Relaxed structures: C4H6N6O3

In C4H6N6O3, every O atom was replaced by S or Se. Each began in the structure of C4H6N6O3, and the atoms and the lattice relaxed within its symmetry.

C4H6N6S3 (C2/c), relaxed in HSE06+D3 (VASP):
{"group": "C2/c", "cell": {"a": 13.164, "b": 8.603, "c": 8.154, "beta": 90.37}, "sites": [["C", "8f", 0.0532, 0.392, 0.2351], ["C", "8f", 0.117, 0.2555, 0.1952], ["H", "8f", 0.0716, 0.0726, 0.4619], ["H", "8f", 0.2397, 0.3348, 0.7686], ["H", "8f", 0.2422, 0.3459, 0.3137], ["N", "8f", 0.0757, 0.156, 0.0973], ["N", "8f", 0.0915, 0.4657, 0.7287], ["N", "8f", 0.2111, 0.2507, 0.2607], ["S", "4e", 0, 0.3442, 0.75], ["S", "8f", 0.1489, 0.0117, 0.0245]]}

C4H6N6Se3 (C2/c), relaxed in HSE06+D3 (VASP):
{"group": "C2/c", "cell": {"a": 13.629, "b": 8.263, "c": 8.718, "beta": 92.42}, "sites": [["C", "8f", 0.0498, 0.3946, 0.7825], ["C", "8f", 0.112, 0.2532, 0.8257], ["H", "8f", 0.0003, 0.1244, 0.9084], ["H", "8f", 0.2391, 0.3599, 0.7586], ["H", "8f", 0.2494, 0.1673, 0.8396], ["N", "8f", 0.0731, 0.1237, 0.8845], ["N", "8f", 0.0879, 0.4624, 0.3081], ["N", "8f", 0.2073, 0.2637, 0.8087], ["Se", "4e", 0, 0.3099, 0.25], ["Se", "8f", 0.1439, 0.0588, 0.4498]]}
